Relaxed structures: B2NP

Superlattices of B2NP and B2NAs were built with (0001) interfaces. Each has n planes of P and then n of As, and n was varied. Indices refer to the conventional cell of the ordered crystal (R3m). Each stands free: its atoms and lattice relaxed, so the two kinds of layer share one in-plane lattice. The two pure crystals are given unstrained, in the same structure.

B4N2AsP (R3m), 2 + 2 superlattice, relaxed in PBE (VASP):
{"group": "R3m", "cell": {"a": 2.97, "c": 58.932}, "sites": [["As", "3a", 0, 0, 0.4696], ["As", "3a", 0, 0, 0.7178], ["B", "3a", 0, 0, 0.0009], ["B", "3a", 0, 0, 0.1211], ["B", "3a", 0, 0, 0.2529], ["B", "3a", 0, 0, 0.3692], ["B", "3a", 0, 0, 0.5049], ["B", "3a", 0, 0, 0.6215], ["B", "3a", 0, 0, 0.7529], ["B", "3a", 0, 0, 0.8734], ["N", "3a", 0, 0, 0.0946], ["N", "3a", 0, 0, 0.3428], ["N", "3a", 0, 0, 0.5946], ["N", "3a", 0, 0, 0.8464], ["P", "3a", 0, 0, 0.2196], ["P", "3a", 0, 0, 0.9677]]}

B2NAs (R3m), unstable to distortion according to a learned potential, relaxed in PBE (VASP):
{"group": "R3m", "cell": {"a": 3.033, "c": 14.961}, "sites": [["As", "3a", 0, 0, 0.1254], ["B", "3a", 0, 0, 0.5162], ["B", "3a", 0, 0, 0.9874], ["N", "3a", 0, 0, 0.621]]}
